Relaxed structures: CaY2Au2AgIn3

In CaY2Au2AgIn3, a fraction x of the Ag atoms was replaced by Zn. Every composition used one cell of 18 atoms with 2 of these sites, and the atoms and the lattice relaxed.

CaY2Au2AgIn3 (Imm2), relaxed in N12 (VASP):
{"group": "Imm2", "cell": {"a": 7.685, "b": 13.537, "c": 7.824}, "sites": [["Ag", "2a", 0, 0, 0.408], ["Ag", "2b", 0, 0.5, 0.9061], ["Au", "8e", 0.2486, 0.3344, 0.4093], ["Ca", "4d", 0, 0.2005, 0.6108], ["In", "4c", 0.2446, 0.5, 0.1704], ["In", "8e", 0.2482, 0.3683, 0.7774], ["Y", "2a", 0, 0, 0.0012], ["Y", "2b", 0, 0.5, 0.5029], ["Y", "4d", 0, 0.2955, 0.111]]}

CaY2Au2AgIn3 (Imm2), relaxed in r2SCAN+SOC (our DFT code):
{"group": "Imm2", "cell": {"a": 7.803, "b": 13.523, "c": 7.827}, "sites": [["Ag", "2a", 0, 0, 0.591], ["Ag", "2b", 0, 0.5, 0.0957], ["Au", "8e", 0.2487, 0.3347, 0.5904], ["Ca", "4d", 0, 0.2017, 0.3877], ["In", "4c", 0.244, 0.5, 0.8304], ["In", "8e", 0.2494, 0.3681, 0.2222], ["Y", "2a", 0, 0, 0.0008], ["Y", "2b", 0, 0.5, 0.4993], ["Y", "4d", 0, 0.2948, 0.8883]]}

CaY2Au2AgIn3 (Imm2), relaxed in HSE06 (our DFT code):
{"group": "Imm2", "cell": {"a": 7.808, "b": 13.602, "c": 7.87}, "sites": [["Ag", "2a", 0, 0, 0.4094], ["Ag", "2b", 0, 0.5, 0.9045], ["Au", "8e", 0.2488, 0.3346, 0.4094], ["Ca", "4d", 0, 0.2009, 0.6116], ["In", "4c", 0.2422, 0.5, 0.1708], ["In", "8e", 0.2487, 0.3679, 0.7773], ["Y", "2a", 0, 0, 0.9996], ["Y", "2b", 0, 0.5, 0.5018], ["Y", "4d", 0, 0.2949, 0.1115]]}

Ca2Y4Au4ZnAgIn6 (Imm2), relaxed in PBEsol (our DFT code):
{"group": "Imm2", "cell": {"a": 7.599, "b": 13.507, "c": 7.79}, "sites": [["Ag", "2b", 0, 0.5, 0.095], ["Au", "8e", 0.2483, 0.3347, 0.5908], ["Ca", "4d", 0, 0.201, 0.3884], ["In", "4c", 0.2485, 0.5, 0.8301], ["In", "8e", 0.2481, 0.1322, 0.7223], ["Y", "2a", 0, 0, 0.9939], ["Y", "2b", 0, 0.5, 0.4969], ["Y", "4d", 0, 0.2977, 0.891], ["Zn", "2a", 0, 0, 0.5931]]}

Ca2Y4Au4ZnAgIn6 (Imm2), relaxed in N12 (VASP):
{"group": "Imm2", "cell": {"a": 7.565, "b": 13.612, "c": 7.838}, "sites": [["Ag", "2b", 0, 0.5, 0.9064], ["Au", "8e", 0.2498, 0.3346, 0.4093], ["Ca", "4d", 0, 0.2007, 0.6098], ["In", "4c", 0.2495, 0, 0.67], ["In", "8e", 0.2491, 0.1322, 0.2778], ["Y", "2a", 0, 0, 0.0081], ["Y", "2b", 0, 0.5, 0.5033], ["Y", "4d", 0, 0.2987, 0.1095], ["Zn", "2a", 0, 0, 0.4053]]}

Ca2Y4Au4ZnAgIn6 (Imm2), relaxed in r2SCAN+SOC (our DFT code):
{"group": "Imm2", "cell": {"a": 7.709, "b": 13.579, "c": 7.832}, "sites": [["Ag", "2b", 0, 0.5, 0.0957], ["Au", "8e", 0.2485, 0.3349, 0.5907], ["Ca", "4d", 0, 0.2017, 0.3879], ["In", "4c", 0.2485, 0.5, 0.8311], ["In", "8e", 0.248, 0.132, 0.7219], ["Y", "2a", 0, 0, 0.9943], ["Y", "2b", 0, 0.5, 0.4988], ["Y", "4d", 0, 0.2972, 0.8904], ["Zn", "2a", 0, 0, 0.5927]]}

Ca2Y4Au4ZnAgIn6 (Imm2), relaxed in HSE06 (our DFT code):
{"group": "Imm2", "cell": {"a": 7.703, "b": 13.671, "c": 7.884}, "sites": [["Ag", "2b", 0, 0.5, 0.9049], ["Au", "8e", 0.2484, 0.3348, 0.4093], ["Ca", "4d", 0, 0.2006, 0.6112], ["In", "4c", 0.2464, 0.5, 0.1709], ["In", "8e", 0.2495, 0.1326, 0.2771], ["Y", "2a", 0, 0, 0.0062], ["Y", "2b", 0, 0.5, 0.5029], ["Y", "4d", 0, 0.2973, 0.1094], ["Zn", "2a", 0, 0, 0.4073]]}

CaY2Au2ZnIn3 (Imm2), relaxed in PBEsol (our DFT code):
{"group": "Imm2", "cell": {"a": 7.85, "b": 13.26, "c": 7.647}, "sites": [["Au", "8e", 0.2488, 0.1653, 0.4091], ["Ca", "4d", 0, 0.2977, 0.6127], ["In", "4c", 0.2467, 0, 0.1613], ["In", "8e", 0.2491, 0.3722, 0.282], ["Y", "2a", 0, 0, 0.5017], ["Y", "2b", 0, 0.5, 0.0029], ["Y", "4d", 0, 0.204, 0.1102], ["Zn", "2a", 0, 0, 0.9047], ["Zn", "2b", 0, 0.5, 0.4074]]}

CaY2Au2ZnIn3 (Imm2), relaxed in N12 (VASP):
{"group": "Imm2", "cell": {"a": 7.814, "b": 13.364, "c": 7.693}, "sites": [["Au", "8e", 0.2491, 0.1655, 0.5909], ["Ca", "4d", 0, 0.2985, 0.3885], ["In", "4c", 0.2473, 0, 0.8384], ["In", "8e", 0.2497, 0.1278, 0.218], ["Y", "2a", 0, 0, 0.4976], ["Y", "2b", 0, 0.5, 0.996], ["Y", "4d", 0, 0.2035, 0.8897], ["Zn", "2a", 0, 0, 0.094], ["Zn", "2b", 0, 0.5, 0.5941]]}

CaY2Au2ZnIn3 (Imm2), relaxed in HSE06 (our DFT code):
{"group": "Imm2", "cell": {"a": 7.975, "b": 13.415, "c": 7.732}, "sites": [["Au", "8e", 0.249, 0.3348, 0.4092], ["Ca", "4d", 0, 0.2027, 0.6129], ["In", "4c", 0.2454, 0.5, 0.1617], ["In", "8e", 0.2495, 0.1279, 0.2817], ["Y", "2a", 0, 0, 0.0023], ["Y", "2b", 0, 0.5, 0.5002], ["Y", "4d", 0, 0.2955, 0.1108], ["Zn", "2a", 0, 0, 0.4081], ["Zn", "2b", 0, 0.5, 0.9043]]}
